Relaxed structures: Ni3GeTe2

Sheets with different numbers of (0001) layers were taken from layered Ni3GeTe2, stacked as in the bulk. Indices refer to the conventional cell of the ordered crystal (P63/mmc). Each sheet stands free in vacuum, and its atoms and in-plane lattice relaxed.

Ni3GeTe2 (P63/mmc), relaxed in rVV10 (our DFT code):
{"group": "P6_3/mmc", "cell": {"a": 3.99, "c": 16.545}, "sites": [["Ge", "2d", "1/3", "2/3", 0.75], ["Ni", "2c", "1/3", "2/3", 0.25], ["Ni", "4e", 0, 0, 0.1672], ["Te", "4f", "1/3", "2/3", 0.0914]]}

Ni3GeTe2 (P63/mmc), relaxed in LDA (CP2K):
{"group": "P6_3/mmc", "cell": {"a": 3.861, "c": 16.083}, "sites": [["Ge", "2d", "1/3", "2/3", 0.75], ["Ni", "2c", "1/3", "2/3", 0.25], ["Ni", "4e", 0, 0, 0.1701], ["Te", "4f", "1/3", "2/3", 0.0901]]}

A sheet of Ni3GeTe2 (P63/mmc), 1 layer, relaxed in r2SCAN+D3(BJ) (our DFT code):
6
Lattice="3.8973 0 0 -1.9486 3.3752 0 0 0 18.2473" pbc="T T F"
Te 0 2.25 6.548
Ni 0 0 7.784
Ge 1.949 1.125 9.124
Ni 0 2.25 9.124
Ni 0 0 10.463
Te 0 2.25 11.7

A sheet of Ni3GeTe2 (P63/mmc), 1 layer, relaxed in rVV10 (our DFT code):
6
Lattice="3.9812 0 0 -1.9906 3.4478 0 0 0 18.2473" pbc="T T F"
Te 0 2.299 6.494
Ni 0 0 7.753
Ge 1.991 1.149 9.124
Ni 0 2.299 9.124
Ni 0 0 10.495
Te 0 2.299 11.753

A sheet of Ni3GeTe2 (P63/mmc), 1 layer, relaxed in r2SCAN+rVV10 (our DFT code):
6
Lattice="3.898 0 0 -1.949 3.3758 0 0 0 18.2473" pbc="T T F"
Te 0 2.251 6.551
Ni 0 0 7.791
Ge 1.949 1.125 9.124
Ni 0 2.251 9.124
Ni 0 0 10.456
Te 0 2.251 11.697

A sheet of Ni3GeTe2 (P63/mmc), 1 layer, relaxed in LDA (CP2K):
6
Lattice="3.848 0 0 -1.924 3.3325 0 0 0 18.2473" pbc="T T F"
Te 0 2.222 6.543
Ni 0 0 7.84
Ge 1.924 1.111 9.124
Ni 0 2.222 9.124
Ni 0 0 10.408
Te 0 2.222 11.704

A sheet of Ni3GeTe2 (P63/mmc), 2 layers, relaxed in r2SCAN+D3(BJ) (our DFT code):
12
Lattice="3.8999 0 0 -1.9499 3.3774 0 0 0 26.5195" pbc="T T F"
Te 0 2.252 6.618
Ni 0 0 7.856
Ge 1.95 1.126 9.2
Ni 0 2.252 9.171
Ni 0 0 10.535
Te 0 2.252 11.758
Te 1.95 1.126 14.761
Ni 0 0 15.985
Ni 1.95 1.126 17.348
Ge 0 2.252 17.319
Ni 0 0 18.664
Te 1.95 1.126 19.902

A sheet of Ni3GeTe2 (P63/mmc), 2 layers, relaxed in rVV10 (our DFT code):
12
Lattice="3.9861 0 0 -1.9931 3.4521 0 0 0 26.5195" pbc="T T F"
Te 0 2.301 6.498
Ni 0 0 7.758
Ge 1.993 1.151 9.139
Ni 0 2.301 9.099
Ni 0 0 10.497
Te 0 2.301 11.749
Te 1.993 1.151 14.77
Ni 0 0 16.022
Ni 1.993 1.151 17.42
Ge 0 2.301 17.38
Ni 0 0 18.762
Te 1.993 1.151 20.022

A sheet of Ni3GeTe2 (P63/mmc), 2 layers, relaxed in r2SCAN+rVV10 (our DFT code):
12
Lattice="3.9016 0 0 -1.9508 3.3789 0 0 0 26.5195" pbc="T T F"
Te 0 2.253 6.596
Ni 0 0 7.839
Ni 0 2.253 9.148
Ge 1.951 1.126 9.172
Ni 0 0 10.503
Te 0 2.253 11.734
Te 1.951 1.126 14.786
Ni 0 0 16.016
Ge 0 2.253 17.347
Ni 1.951 1.126 17.371
Ni 0 0 18.681
Te 1.951 1.126 19.924

A sheet of Ni3GeTe2 (P63/mmc), 2 layers, relaxed in LDA (CP2K):
12
Lattice="3.8548 0 0 -1.9274 3.3383 0 0 0 26.5195" pbc="T T F"
Te 0 2.226 6.669
Ni 0 0 7.97
Ge 1.927 1.113 9.243
Ni 0 2.226 9.225
Ni 0 0 10.538
Te 0 2.226 11.818
Te 1.927 1.113 14.702
Ni 0 0 15.982
Ni 1.927 1.113 17.294
Ge 0 2.226 17.276
Ni 0 0 18.549
Te 1.927 1.113 19.851
